Relaxed structures: CsNa5Bi2

One point defect at a time was put into CsNa5Bi2: Na vacancy (next to 4 Bi, 1 Cs and 6 Na); Na-on-Bi antisite (11-fold site). The perfect cell has 32 atoms. Its lattice was held, and the atoms relaxed.

A neutral Na vacancy (next to 4 Bi, 1 Cs and 6 Na) in CsNa5Bi2 (P3m1), 32-atom cell, spin-polarized, relaxed in PBEsol (GPAW):
{"group": "P3m1", "cell": {"a": 10.896, "c": 11.304}, "sites": [["Bi", "1a", 0, 0, 0.6607], ["Bi", "1c", "2/3", "1/3", 0.2069], ["Bi", "3d", 0.1715, 0.3429, 0.1988], ["Bi", "3d", 0.5011, 0.0022, 0.6377], ["Cs", "1a", 0, 0, 0.0069], ["Cs", "3d", 0.5039, 0.0077, 0.9952], ["Na", "1b", "1/3", "2/3", 0.2095], ["Na", "1b", "1/3", "2/3", 0.5652], ["Na", "1c", "2/3", "1/3", 0.4806], ["Na", "1c", "2/3", "1/3", 0.7512], ["Na", "3d", 0.0098, 0.5049, 0.3461], ["Na", "3d", 0.1309, 0.2617, 0.4642], ["Na", "3d", 0.1793, 0.3586, 0.7411], ["Na", "3d", 0.3225, 0.1613, 0.2383], ["Na", "3d", 0.3341, 0.1671, 0.6425]]}

A neutral Na-on-Bi antisite (11-fold site) in CsNa5Bi2 (P3m1), 32-atom cell, spin-polarized, relaxed in PBEsol (GPAW):
{"group": "P3m1", "cell": {"a": 10.896, "c": 11.304}, "sites": [["Bi", "1c", "2/3", "1/3", 0.2052], ["Bi", "3d", 0.0018, 0.5009, 0.6387], ["Bi", "3d", 0.1666, 0.3332, 0.2019], ["Cs", "1a", 0, 0, 0.9979], ["Cs", "3d", 0.5046, 0.0092, 0.0016], ["Na", "1a", 0, 0, 0.3191], ["Na", "1a", 0, 0, 0.6481], ["Na", "1b", "1/3", "2/3", 0.2171], ["Na", "1b", "1/3", "2/3", 0.5792], ["Na", "1c", "2/3", "1/3", 0.4763], ["Na", "1c", "2/3", "1/3", 0.7536], ["Na", "3d", 0.0007, 0.5003, 0.3369], ["Na", "3d", 0.1679, 0.3359, 0.476], ["Na", "3d", 0.1895, 0.3789, 0.762], ["Na", "3d", 0.3347, 0.1673, 0.233], ["Na", "3d", 0.3409, 0.1705, 0.6215]]}
